Relaxed structures: SnO

In a sheet of SnO, every Sn atom was replaced by Cu or Ge. Each began in the structure of SnO, and the atoms and the in-plane lattice relaxed within its symmetry.

A sheet of CuO, relaxed in PBE (CP2K):
4
Lattice="3.8805 0 0 0 3.8805 0 0 0 15.3038" pbc="T T F"
Cu 2.91 2.91 7.36
O 2.91 0.97 7.652
O 0.97 2.91 7.652
Cu 0.97 0.97 7.943

A sheet of GeO, unstable to distortion according to a learned potential, relaxed in LDA (Quantum ESPRESSO):
4
Lattice="3.5218 0 0 0 3.5218 0 0 0 15.1835" pbc="T T F"
Ge 2.641 2.641 6.54
O 2.641 0.88 7.592
O 0.88 2.641 7.592
Ge 0.88 0.88 8.643

A sheet of GeO, unstable to distortion according to a learned potential, relaxed in PBE (CP2K):
4
Lattice="3.6513 0 0 0 3.6513 0 0 0 15.1835" pbc="T T F"
Ge 2.739 2.739 6.525
O 2.739 0.913 7.592
O 0.913 2.739 7.592
Ge 0.913 0.913 8.658

A sheet of CuO, held on the lattice of SnO, relaxed in PBE (CP2K):
4
Lattice="3.9025 0 0 0 3.9025 0 0 0 15.3232" pbc="T T F"
Cu 2.927 2.927 7.385
O 2.927 0.976 7.662
O 0.976 2.927 7.662
Cu 0.976 0.976 7.938
